Relaxed structures: Mo4Cr4CN7

Biaxial strain was applied to Mo4Cr4CN7 in the (0001) plane. Positive strain is tensile. Indices refer to the conventional cell of the ordered crystal (P3m1). The atoms and the rest of the lattice relaxed, so that the only stress is the imposed one.

Mo4Cr4CN7 (P3m1), +0.8% biaxial strain in the (0001) plane, relaxed in PBE (doubtful):
{"group": "P3m1", "cell": {"a": 2.806, "c": 21.697}, "sites": [["C", "1a", 0, 0, 0.3035], ["Cr", "1b", "1/3", "2/3", 0.1277], ["Cr", "1b", "1/3", "2/3", 0.2445], ["Cr", "1b", "1/3", "2/3", 0.6267], ["Cr", "1b", "1/3", "2/3", 0.8771], ["Mo", "1b", "1/3", "2/3", 0.0023], ["Mo", "1b", "1/3", "2/3", 0.3685], ["Mo", "1b", "1/3", "2/3", 0.5016], ["Mo", "1b", "1/3", "2/3", 0.7519], ["N", "1a", 0, 0, 0.4337], ["N", "1a", 0, 0, 0.8193], ["N", "1a", 0, 0, 0.9347], ["N", "1c", "2/3", "1/3", 0.0694], ["N", "1c", "2/3", "1/3", 0.185], ["N", "1c", "2/3", "1/3", 0.5693], ["N", "1c", "2/3", "1/3", 0.6848]]}

Mo4Cr4CN7 (P3m1), +1.6% biaxial strain in the (0001) plane, relaxed in PBE (doubtful):
{"group": "P3m1", "cell": {"a": 2.829, "c": 21.611}, "sites": [["C", "1a", 0, 0, 0.3037], ["Cr", "1b", "1/3", "2/3", 0.1276], ["Cr", "1b", "1/3", "2/3", 0.2445], ["Cr", "1b", "1/3", "2/3", 0.6266], ["Cr", "1b", "1/3", "2/3", 0.8771], ["Mo", "1b", "1/3", "2/3", 0.0022], ["Mo", "1b", "1/3", "2/3", 0.3685], ["Mo", "1b", "1/3", "2/3", 0.5017], ["Mo", "1b", "1/3", "2/3", 0.7519], ["N", "1a", 0, 0, 0.4337], ["N", "1a", 0, 0, 0.8192], ["N", "1a", 0, 0, 0.9349], ["N", "1c", "2/3", "1/3", 0.0692], ["N", "1c", "2/3", "1/3", 0.1851], ["N", "1c", "2/3", "1/3", 0.5692], ["N", "1c", "2/3", "1/3", 0.6849]]}

Mo4Cr4CN7 (P3m1), +2.4% biaxial strain in the (0001) plane, relaxed in PBE (doubtful):
{"group": "P3m1", "cell": {"a": 2.851, "c": 21.527}, "sites": [["C", "1a", 0, 0, 0.3038], ["Cr", "1b", "1/3", "2/3", 0.1276], ["Cr", "1b", "1/3", "2/3", 0.2445], ["Cr", "1b", "1/3", "2/3", 0.6266], ["Cr", "1b", "1/3", "2/3", 0.8771], ["Mo", "1b", "1/3", "2/3", 0.0022], ["Mo", "1b", "1/3", "2/3", 0.3686], ["Mo", "1b", "1/3", "2/3", 0.5018], ["Mo", "1b", "1/3", "2/3", 0.7519], ["N", "1a", 0, 0, 0.4338], ["N", "1a", 0, 0, 0.819], ["N", "1a", 0, 0, 0.935], ["N", "1c", "2/3", "1/3", 0.069], ["N", "1c", "2/3", "1/3", 0.1852], ["N", "1c", "2/3", "1/3", 0.569], ["N", "1c", "2/3", "1/3", 0.6851]]}

Mo4Cr4CN7 (P3m1), +2.4% biaxial strain in the (0001) plane, other dimensions held, relaxed in PBE (doubtful):
{"group": "P3m1", "cell": {"a": 2.851, "c": 21.785}, "sites": [["C", "1a", 0, 0, 0.3039], ["Cr", "1b", "1/3", "2/3", 0.1277], ["Cr", "1b", "1/3", "2/3", 0.2447], ["Cr", "1b", "1/3", "2/3", 0.6266], ["Cr", "1b", "1/3", "2/3", 0.8771], ["Mo", "1b", "1/3", "2/3", 0.0022], ["Mo", "1b", "1/3", "2/3", 0.3686], ["Mo", "1b", "1/3", "2/3", 0.5017], ["Mo", "1b", "1/3", "2/3", 0.7519], ["N", "1a", 0, 0, 0.4337], ["N", "1a", 0, 0, 0.819], ["N", "1a", 0, 0, 0.9349], ["N", "1c", "2/3", "1/3", 0.0691], ["N", "1c", "2/3", "1/3", 0.185], ["N", "1c", "2/3", "1/3", 0.569], ["N", "1c", "2/3", "1/3", 0.685]]}
